Relaxed structures: W3Re

Superlattices of W3Re and W3Mo were built with (001) interfaces. Each has n planes of Re and then n of Mo, and n was varied. Indices refer to the conventional cell of the ordered crystal (P2/m). On the cubic axes of the simpler crystal in which W and Re aren't told apart, (001) is of the type {211}. Each stands free: its atoms and lattice relaxed, so the two kinds of layer share one in-plane lattice. The two pure crystals are given unstrained, in the same structure.

W6ReMo (P2/m), 2 + 2 superlattice, relaxed in PBEsol:
{"group": "P2/m", "cell": {"a": 2.722, "b": 4.444, "c": 20.53, "beta": 92.53}, "sites": [["Mo", "2m", 0.1241, 0, 0.8746], ["Re", "2m", 0.375, 0, 0.6244], ["W", "1c", 0, 0, 0.5], ["W", "1d", 0.5, 0, 0], ["W", "2m", 0.2563, 0, 0.251], ["W", "2n", 0.0543, 0.5, 0.6866], ["W", "2n", 0.1869, 0.5, 0.0627], ["W", "2n", 0.3098, 0.5, 0.4377], ["W", "2n", 0.4318, 0.5, 0.8117]]}
